MgCoO2 (Pmc21)

This crystal was derived from MgZnO2 (Pmc21; itself made from ZnO by substitution) by replacing Zn by Co.

How was it computed?
PBEsol: plane-wave DFT (VASP), gave the structure
PET-OMat-S: machine-learned potential, relaxed for itself

Computing times, on virtual CPUs of a shared server
Method | k-points | One run
PBEsol (VASP) | 12×7×7 | 3.1 min on 6 CPUs
PET-OMat-S | n/a | under 1 s on 1 CPU
One run is the wall time to compute the 8-atom cell from scratch, at fixed geometry with those k-points, plus any analysis of its bands, orbitals and charges, which differs between methods.

PBEsol often misses the gap of magnetic compounds like this one. Bulk MgCoO2 was computed with parallel spins. At its relaxed geometry under PBEsol, one antiparallel start ends about 25 meV per magnetic atom lower, so the moment, gap and stability given are not the ground state's.

Where are the atoms?
The crystal is orthorhombic, Pmc21 (No. 26), with a = 3.285 Å, b = 5.511 Å, c = 5.121 Å. Its sites are O 2b (1/2, 0.170, 0.114), 2a (0, 0.668, 0.121); Mg 2b (1/2, 0.174, 0.502); Co 2a (0, 0.334, 0.003). Mg has 4 O at 1.96 to 1.98 Å; Co has 4 O at 1.94 to 1.96 Å.

What is known of its stability?
At 0 K, PET-OMat-S finds no imaginary vibration in a supercell of 32 atoms.

What does the calculation predict?
Formation energy (eV/atom): PBEsol gives −1.631
Spin moment per atom (μB): PBEsol gives 0.75
Volume per atom (Å³): PBEsol gives 11.59, PET-OMat-S gives 12.27
Bulk modulus (GPa): PET-OMat-S gives 121

It has no band gap in PBEsol.

What has been measured?
A sample of this composition has been made, with a cell that fits Fm-3m (Chen et al., 2015).